Relaxed structures from a DFT study of Ag on Ti's site in TiO2 (I41/amd)

They can include metastable forms and reference structures, such as a clean host or a free molecule. Learned potentials proposed many of the starting structures, and made any amorphous part.

A periodic cell (AgO48Ti23, charge -3), relaxed in DD-RSH-CAM:
72
Lattice="0 0 9.58 -7.5551 7.5551 0 -9.4438 -1.8888 4.79" pbc="T T T"
Ti -7.548 6.586 1.132
Ti -3.803 2.842 1.262
O -9.445 6.603 1.595
O -5.702 2.841 1.655
O -7.538 6.675 3.138
O -7.593 2.874 3.151
O -11.345 6.662 3.157
O -3.9 2.842 3.281
Ti -9.447 2.765 3.55
Ti -5.664 -0.933 3.597
Ti -5.68 2.817 3.628
Ti -9.426 6.622 3.557
O -9.447 4.847 3.904
O -5.724 0.928 4.046
O -1.932 0.984 4.034
O -13.219 4.721 4.02
O -5.718 4.735 4.028
O -9.412 -1.153 5.386
O -9.476 3.045 5.383
O -9.454 6.648 5.531
O -5.636 -0.959 5.563
O -13.254 2.847 5.565
O -5.662 2.834 5.589
Ti -9.452 4.749 5.92
Ag -9.443 0.949 5.987
Ti -1.881 0.956 5.989
Ti -13.221 4.722 5.988
Ti -5.669 4.721 5.987
Ti -5.641 0.937 6.054
O -3.741 0.939 6.444
O -15.096 4.692 6.412
O -7.554 4.737 6.387
O -11.346 4.758 6.413
O -7.345 0.908 6.591
O -11.542 0.965 6.59
O -1.849 0.899 7.941
O -9.459 4.655 7.927
O -5.654 4.663 7.947
O -13.221 4.719 7.955
O -5.541 0.941 8.069
Ti -7.569 4.705 8.346
Ti -11.278 0.945 8.424
O -9.444 0.945 8.408
Ti -7.619 0.939 8.424
Ti -3.765 0.955 8.419
Ti -15.121 4.722 8.379
Ti -11.319 4.72 8.378
O -7.549 6.487 8.696
O -7.501 -0.967 8.828
O -7.512 2.795 8.823
O -3.711 2.849 8.839
O -11.381 2.855 8.827
O -11.275 6.598 8.818
O -15.088 4.705 10.349
O -11.361 4.738 10.349
O -7.547 4.687 10.321
O -7.495 0.923 10.432
O -3.792 0.942 10.379
O -11.394 0.966 10.432
Ti -7.552 -0.946 10.779
Ti -11.337 2.838 10.778
Ti -7.563 2.826 10.776
Ti -11.33 6.614 10.779
O -9.422 -1.005 11.122
O -9.464 2.894 11.123
O -5.65 -0.965 11.207
O -13.238 2.858 11.206
O -7.533 -0.998 12.728
O -11.355 2.881 12.727
Ti -9.439 -0.894 13.132
O -9.445 0.942 13.147
Ti -13.221 2.819 13.177

A periodic cell (AgO48Ti23, charge +3), relaxed in DD-RSH-CAM:
72
Lattice="0 0 9.58 -7.5551 7.5551 0 -9.4438 -1.8888 4.79" pbc="T T T"
Ti -3.893 2.859 1.152
Ti -7.528 6.364 1.278
O -5.714 2.828 1.633
O -9.4 6.718 1.612
O -11.31 6.632 3.137
O -7.598 2.789 3.173
O -3.829 2.847 3.196
O -7.542 6.573 3.188
Ti -5.627 -0.966 3.578
Ti -5.736 2.823 3.611
Ti -9.504 2.97 3.578
Ti -9.435 6.68 3.574
O -9.575 0.905 4.05
O -5.631 0.931 3.996
O -1.847 0.986 4.012
O -13.221 4.727 4.01
O -5.69 4.699 4.048
O -9.459 4.771 3.987
O -5.611 -0.957 5.546
O -13.249 2.841 5.541
O -9.469 2.973 5.506
O -5.771 2.788 5.573
O -9.437 6.657 5.55
O -8.69 -0.724 5.924
Ti -5.421 0.916 5.907
Ti -1.83 0.997 5.948
Ag -9.567 1.065 5.989
Ti -13.206 4.706 5.987
Ti -5.682 4.677 5.999
Ti -9.47 4.835 6.032
O -7.778 0.188 6.057
O -3.725 0.971 6.38
O -15.099 4.667 6.428
O -11.34 4.747 6.433
O -7.566 4.746 6.449
O -11.474 0.97 6.468
O -5.849 0.951 7.755
O -9.408 1.077 7.927
O -1.906 0.953 7.95
O -13.227 4.721 7.962
O -9.445 4.794 7.97
O -5.697 4.762 7.976
Ti -11.47 1.006 8.396
Ti -3.711 0.951 8.412
Ti -15.09 4.68 8.397
Ti -11.356 4.744 8.392
Ti -7.561 4.655 8.353
Ti -7.56 0.903 8.505
O -7.572 -0.97 8.825
O -7.564 2.849 8.815
O -3.85 2.833 8.793
O -11.368 2.861 8.817
O -11.374 6.64 8.789
O -7.563 6.791 9.009
O -7.554 0.924 10.34
O -3.802 0.955 10.316
O -11.333 0.968 10.353
O -15.098 4.698 10.372
O -7.584 4.668 10.386
O -11.307 4.752 10.355
Ti -7.454 -1.047 10.777
Ti -7.608 2.773 10.815
Ti -11.365 2.866 10.777
Ti -11.289 6.626 10.766
O -5.643 -0.956 11.182
O -9.425 -0.949 11.215
O -13.253 2.807 11.2
O -9.468 2.832 11.201
O -7.53 -0.93 12.729
O -11.361 2.865 12.737
Ti -9.405 -0.941 13.05
Ti -13.243 2.857 13.162

A periodic cell (AgO48Ti23, charge +2, net moment 1 μB), relaxed in HSE06:
72
Lattice="0 0 9.58 -7.5551 7.5551 0 -9.4438 -1.8888 4.79" pbc="T T T"
Ti -4.056 2.858 0.987
Ti -7.554 6.578 1.237
O -9.451 6.64 1.625
O -5.759 2.847 1.665
O -3.481 2.716 3.043
O -7.557 6.572 3.171
O -11.321 6.661 3.167
O -7.637 2.857 3.255
Ti -5.654 -0.94 3.57
Ti -9.583 2.914 3.629
Ti -5.908 2.889 3.602
Ti -9.45 6.623 3.59
O -9.493 0.946 3.918
O -5.613 0.991 3.959
O -13.224 4.75 3.973
O -5.655 4.73 3.967
O -9.482 4.753 4.018
O -1.761 0.93 4.077
O -9.455 -0.988 5.537
O -5.595 -0.931 5.521
O -13.376 2.869 5.505
O -9.536 2.873 5.548
O -5.63 2.865 5.52
O -9.476 6.6 5.606
Ag -9.452 0.941 5.847
Ti -5.483 0.963 5.86
Ti -1.812 0.888 6.036
Ti -5.69 4.728 5.971
Ti -13.236 4.752 5.975
Ti -9.468 4.751 6.03
O -3.728 0.982 6.402
O -11.366 4.704 6.423
O -7.579 4.705 6.4
O -15.109 4.787 6.411
O -7.25 0.975 6.562
O -11.906 1.128 6.812
O -9.4 0.947 7.872
O -5.699 4.716 7.935
O -5.678 0.929 7.983
O -1.881 0.895 7.996
O -13.231 4.715 7.964
O -9.46 4.72 7.969
Ti -3.737 0.889 8.373
Ti -15.107 4.735 8.374
Ti -11.365 4.714 8.382
Ti -7.579 4.725 8.369
Ti -7.525 0.919 8.47
Ti -11.106 0.926 8.608
O -3.832 2.843 8.734
O -7.573 -0.948 8.831
O -11.327 6.599 8.788
O -7.541 6.584 8.795
O -11.303 2.844 8.874
O -7.593 2.842 8.851
O -3.821 0.962 10.308
O -7.596 0.946 10.4
O -15.116 4.713 10.357
O -7.569 4.731 10.38
O -11.365 4.757 10.385
O -11.253 0.948 10.455
Ti -7.529 -0.976 10.795
Ti -11.395 2.908 10.791
Ti -7.687 2.855 10.75
Ti -11.322 6.63 10.781
O -9.421 -0.989 11.218
O -5.664 -0.926 11.184
O -13.248 2.856 11.171
O -9.485 2.892 11.222
O -7.538 -0.938 12.772
O -11.394 2.864 12.778
Ti -13.288 2.905 13.145
Ti -9.41 -1.016 13.19

A periodic cell (AgO48Ti23, charge +2, net moment 1 μB), relaxed in DD-RSH-CAM:
72
Lattice="0 0 9.58 -7.5551 7.5551 0 -9.4438 -1.8888 4.79" pbc="T T T"
Ti -4.175 2.851 0.833
Ti -7.549 6.569 1.205
O -9.44 6.613 1.628
O -5.754 2.825 1.676
O -2.996 2.868 2.482
O -7.544 6.613 3.148
O -7.664 2.817 3.215
O -11.312 6.665 3.157
Ti -5.644 -0.888 3.576
Ti -9.562 2.913 3.608
O -3.692 2.857 3.562
Ti -9.43 6.622 3.576
Ti -5.958 2.852 3.686
O -9.537 0.947 3.892
O -5.635 0.98 4.008
O -5.696 4.712 3.981
O -13.231 4.754 3.993
O -9.455 4.761 4.007
O -1.816 0.964 4.066
O -9.473 -0.998 5.502
O -5.605 -0.944 5.54
O -13.248 2.807 5.488
O -9.588 2.877 5.511
O -5.695 2.859 5.554
O -9.445 6.601 5.572
Ag -9.528 0.935 5.815
Ti -5.601 0.942 5.992
Ti -1.826 0.87 6.035
Ti -9.455 4.744 6.008
Ti -13.225 4.761 5.972
Ti -5.696 4.759 5.963
O -3.695 0.971 6.414
O -15.092 4.73 6.396
O -11.348 4.738 6.428
O -7.575 4.715 6.389
O -7.319 0.957 6.479
O -9.41 0.949 7.863
O -13.215 4.698 7.947
O -9.444 4.704 7.947
O -5.684 4.765 7.914
O -5.557 0.88 8.029
O -1.83 0.881 7.967
Ti -7.388 0.92 8.31
Ti -3.68 0.867 8.335
Ti -15.099 4.741 8.365
Ti -11.343 4.725 8.367
Ti -7.561 4.72 8.363
O -3.897 2.847 8.643
Ti -10.981 0.937 8.693
O -7.515 -0.939 8.795
O -7.509 2.821 8.812
O -11.28 6.596 8.808
O -7.518 6.577 8.786
O -11.29 2.837 8.861
O -3.722 1.013 10.305
O -15.089 4.723 10.318
O -7.569 4.717 10.336
O -7.617 0.947 10.36
O -11.37 4.763 10.368
O -11.118 0.954 10.491
Ti -7.69 2.805 10.715
Ti -7.534 -0.923 10.756
Ti -11.373 2.939 10.787
Ti -11.32 6.641 10.782
O -9.388 -1.029 11.202
O -5.641 -0.883 11.19
O -13.234 2.853 11.156
O -9.475 2.933 11.199
O -7.517 -0.915 12.748
O -11.384 2.9 12.738
Ti -13.266 2.949 13.105
Ti -9.37 -1.024 13.163

A periodic cell (AgO48Ti23, charge +2, atomic moments summing to 0.9 μB), relaxed in r2SCAN:
72
Lattice="0 0 9.58 -7.5551 7.5551 0 -9.4438 -1.8888 4.79" pbc="T T T"
Ti -4.154 2.848 0.82
Ti -7.547 6.561 1.216
O -9.435 6.592 1.617
O -5.747 2.812 1.659
O -2.986 2.872 2.466
O -7.652 2.8 3.232
O -7.54 6.604 3.18
O -11.306 6.663 3.171
Ti -5.635 -0.889 3.571
Ti -9.554 2.89 3.62
O -3.703 2.859 3.589
Ti -9.429 6.613 3.587
Ti -5.915 2.852 3.673
O -9.573 0.939 3.88
O -5.591 0.983 3.978
O -1.834 0.958 4.043
O -9.446 4.745 4.006
O -5.658 4.718 3.956
O -13.231 4.761 3.968
O -9.498 -1.005 5.538
O -13.206 2.81 5.509
O -5.599 -0.938 5.554
O -9.631 2.869 5.554
O -5.683 2.859 5.572
O -9.453 6.597 5.597
Ag -9.596 0.927 5.842
Ti -5.619 0.946 5.978
Ti -1.83 0.876 6.038
Ti -9.459 4.739 6.019
Ti -13.22 4.758 5.967
Ti -5.696 4.761 5.962
O -7.378 0.962 6.428
O -3.703 0.999 6.377
O -15.09 4.73 6.376
O -11.35 4.746 6.415
O -7.574 4.708 6.373
O -9.413 0.957 7.866
O -5.683 4.76 7.937
O -5.578 0.885 8.033
O -1.831 0.882 7.984
O -13.213 4.695 7.962
O -9.445 4.693 7.979
Ti -7.418 0.927 8.291
Ti -3.682 0.877 8.313
Ti -15.092 4.746 8.365
Ti -11.346 4.726 8.376
Ti -7.56 4.716 8.367
O -3.879 2.849 8.591
Ti -11.005 0.938 8.707
O -7.531 -0.935 8.77
O -11.305 2.835 8.84
O -7.508 2.822 8.795
O -11.286 6.601 8.783
O -7.514 6.582 8.781
O -3.662 1.018 10.316
O -15.074 4.73 10.341
O -7.644 0.948 10.36
O -7.545 4.708 10.361
O -11.378 4.77 10.389
O -11.114 0.958 10.539
Ti -7.682 2.805 10.728
Ti -7.531 -0.918 10.752
Ti -11.374 2.935 10.795
Ti -11.308 6.652 10.773
O -13.238 2.831 11.129
O -9.387 -1.037 11.184
O -5.635 -0.852 11.161
O -9.477 2.947 11.193
O -7.51 -0.894 12.762
O -11.385 2.894 12.759
Ti -13.26 2.944 13.099
Ti -9.367 -1.011 13.167
